Relaxed structures: HfZr2N3

In HfZr2N3, one N atom in 12 (next to 3 Hf and 3 Zr) was replaced by C, O or Cl. All runs used one cell of 24 atoms, in which the atoms and the lattice relaxed.

C substituting for N (next to 3 Hf and 3 Zr) in HfZr2N3 (P-3m1), 1 in 12, relaxed in PBEsol:
{"group": "P3m1", "cell": {"a": 6.432, "c": 7.867}, "sites": [["C", "1a", 0, 0, 0.8373], ["Hf", "1c", "2/3", "1/3", 0.0002], ["Hf", "3d", 0.1656, 0.3311, 0.9995], ["N", "1b", "1/3", "2/3", 0.1628], ["N", "1c", "2/3", "1/3", 0.4978], ["N", "3d", 0, 0.5, 0.8392], ["N", "3d", 0.1671, 0.3341, 0.4994], ["N", "3d", 0.335, 0.1675, 0.1621], ["Zr", "1a", 0, 0, 0.3342], ["Zr", "1b", "1/3", "2/3", 0.6656], ["Zr", "3d", 0.0002, 0.5001, 0.3342], ["Zr", "3d", 0.3317, 0.1658, 0.6662]]}

O substituting for N (next to 3 Hf and 3 Zr) in HfZr2N3 (P-3m1), 1 in 12, relaxed in PBEsol:
{"group": "P3m1", "cell": {"a": 6.411, "c": 7.871}, "sites": [["Hf", "1c", "2/3", "1/3", 0.9995], ["Hf", "3d", 0.1712, 0.3425, 0.0029], ["N", "1b", "1/3", "2/3", 0.1623], ["N", "1c", "2/3", "1/3", 0.4979], ["N", "3d", 0.0002, 0.5001, 0.839], ["N", "3d", 0.1656, 0.3313, 0.5011], ["N", "3d", 0.3312, 0.1656, 0.1594], ["O", "1a", 0, 0, 0.8411], ["Zr", "1a", 0, 0, 0.3336], ["Zr", "1b", "1/3", "2/3", 0.6664], ["Zr", "3d", 0.0006, 0.5003, 0.3336], ["Zr", "3d", 0.3424, 0.1712, 0.6635]]}

Cl substituting for N (next to 3 Hf and 3 Zr) in HfZr2N3 (P-3m1), 1 in 12, relaxed in PBEsol:
{"group": "P3m1", "cell": {"a": 6.496, "c": 7.958}, "sites": [["Cl", "1a", 0, 0, 0.8364], ["Hf", "1c", "2/3", "1/3", 0.998], ["Hf", "3d", 0.1814, 0.3628, 0.0147], ["N", "1b", "1/3", "2/3", 0.1777], ["N", "1c", "2/3", "1/3", 0.4815], ["N", "3d", 0.0001, 0.5, 0.8397], ["N", "3d", 0.1655, 0.3309, 0.5015], ["N", "3d", 0.3318, 0.1659, 0.1597], ["Zr", "1a", 0, 0, 0.334], ["Zr", "1b", "1/3", "2/3", 0.6681], ["Zr", "3d", 0.0017, 0.5009, 0.3334], ["Zr", "3d", 0.3634, 0.1817, 0.6525]]}
